Relaxed structures: Zn5S3Te2

In Zn5S3Te2, every Zn atom was replaced by Mg, Cd or Hg. Each began in the structure of Zn5S3Te2, and the atoms and the lattice relaxed within its symmetry.

Zn5S3Te2 (R3m), relaxed in PBE:
{"group": "R3m", "cell": {"a": 4.061, "c": 49.892}, "sites": [["S", "3a", 0, 0, 0.0833], ["S", "3a", 0, 0, 0.2194], ["S", "3a", 0, 0, 0.9472], ["Te", "3a", 0, 0, 0.4853], ["Te", "3a", 0, 0, 0.6826], ["Zn", "3a", 0, 0, 0.1302], ["Zn", "3a", 0, 0, 0.2667], ["Zn", "3a", 0, 0, 0.5388], ["Zn", "3a", 0, 0, 0.736], ["Zn", "3a", 0, 0, 0.9941]]}

Zn5S3Te2 (R3m), relaxed in r2SCAN:
{"group": "R3m", "cell": {"a": 4.02, "c": 49.365}, "sites": [["S", "3a", 0, 0, 0.0529], ["S", "3a", 0, 0, 0.7807], ["S", "3a", 0, 0, 0.9168], ["Te", "3a", 0, 0, 0.3175], ["Te", "3a", 0, 0, 0.5147], ["Zn", "3a", 0, 0, 0.006], ["Zn", "3a", 0, 0, 0.2639], ["Zn", "3a", 0, 0, 0.4612], ["Zn", "3a", 0, 0, 0.7333], ["Zn", "3a", 0, 0, 0.8699]]}

Mg5S3Te2 (R3m), relaxed in PBE:
{"group": "R3m", "cell": {"a": 4.242, "c": 52.457}, "sites": [["Mg", "3a", 0, 0, 0.1299], ["Mg", "3a", 0, 0, 0.2665], ["Mg", "3a", 0, 0, 0.5395], ["Mg", "3a", 0, 0, 0.7364], ["Mg", "3a", 0, 0, 0.9935], ["S", "3a", 0, 0, 0.0829], ["S", "3a", 0, 0, 0.2195], ["S", "3a", 0, 0, 0.9465], ["Te", "3a", 0, 0, 0.486], ["Te", "3a", 0, 0, 0.6828]]}

Mg5S3Te2 (R3m), relaxed in r2SCAN:
{"group": "R3m", "cell": {"a": 4.218, "c": 52.111}, "sites": [["Mg", "3a", 0, 0, 0.1299], ["Mg", "3a", 0, 0, 0.2665], ["Mg", "3a", 0, 0, 0.5394], ["Mg", "3a", 0, 0, 0.7363], ["Mg", "3a", 0, 0, 0.9935], ["S", "3a", 0, 0, 0.0829], ["S", "3a", 0, 0, 0.2195], ["S", "3a", 0, 0, 0.9465], ["Te", "3a", 0, 0, 0.4859], ["Te", "3a", 0, 0, 0.6828]]}

Cd5S3Te2 (R3m), relaxed in r2SCAN:
{"group": "R3m", "cell": {"a": 4.342, "c": 53.446}, "sites": [["Cd", "3a", 0, 0, 0.1303], ["Cd", "3a", 0, 0, 0.2668], ["Cd", "3a", 0, 0, 0.5387], ["Cd", "3a", 0, 0, 0.7359], ["Cd", "3a", 0, 0, 0.9942], ["S", "3a", 0, 0, 0.0829], ["S", "3a", 0, 0, 0.219], ["S", "3a", 0, 0, 0.9468], ["Te", "3a", 0, 0, 0.4857], ["Te", "3a", 0, 0, 0.6829]]}
